BaScMg (Imma)

This crystal was built from BaCaMg (Imma) by replacing Ca by Sc.

The geometry is from r2SCAN (our DFT code, 500 eV cutoff) under symmetry constraints. Values from PBEsol (our DFT code) follow a separate relaxation.

Computing times, on virtual CPUs of a shared AMD EPYC server
Method | k-points | One run
r2SCAN (our DFT code) | 7×7×7 | 66 s on 1 CPU
PBEsol (our DFT code) | 7×7×7 | 41 s on 1 CPU
MS-PBEl (VASP) | 7×7×7 | not given
LAK (VASP) | 7×7×7 | not given
HSE06 (our DFT code) | 6×6×6 | 59 s on 6 CPUs
HSE12s (our DFT code) | 6×6×6 | 64 s on 6 CPUs
One run is the wall time to compute the 6-atom cell from scratch, at fixed geometry with those k-points, plus any analysis of its bands, orbitals and charges, which differs between methods.

The plasma energy is the unscreened one, from the bands' slopes on the Fermi surface, which was sampled on a fine grid of its own, and not on the k-mesh. It is not the plasmon's energy, which is shifted by transitions between bands. Among metals that have been measured, Drude fits to optical data mostly come within 10% of such values for simple and noble metals. They are up to about 40% lower for transition metals and their compounds, and lower still for strongly correlated ones. The mean over directions is a root mean square. The resistivity is only the part that phonons cause in a perfect, ordered crystal, by the Boltzmann equation with harmonic phonons and no thermal expansion. In tests, half of 74 compounds measured 1.1 to 2 times r2SCAN's value, or 1.2 to 2.1 times PBEsol's, in part from their defects. A quarter measured more, carbides often several times as much, and a few about a third less than was computed. With a mean free path under about 3 nm a real metal's resistivity begins to saturate. That is left out, and may be why PBEsol puts titanium's and vanadium's about 25% high. Vanadium's is 60% high in r2SCAN, which makes its coupling too strong. The mean over directions is the inverse of the mean conductivity, and is near a polycrystal's value.

The crystal is orthorhombic (Imma). Its primitive cell in POSCAR format:
BaScMg
1.0
-3.4448 3.1487 4.8623
3.4448 -3.1487 4.8623
3.4448 3.1487 -4.8623
Mg Sc Ba
2 2 2
Direct
0.5 0.5 0.5
0.5 0 0
0 0 0
0.5 0 0.5
0.8738 0.6238 0.25
0.1262 0.3762 0.75

Property | r2SCAN | PBEsol
Formation energy (eV/atom) | 0.151 | 0.137
Volume per atom (Å³) | 35.16 | 32.81
Resistivity from phonons at 300 K (mean over directions), in μΩ cm | 102.3 | 128.0
Drude plasma energy (mean over directions), in eV | 2.42 | 2.66

It has no band gap in r2SCAN. It has none in HSE06 or HSE12s either.

At 0 K, r2SCAN finds no imaginary vibration in a supercell of 48 atoms. In r2SCAN it is unstable against its elements.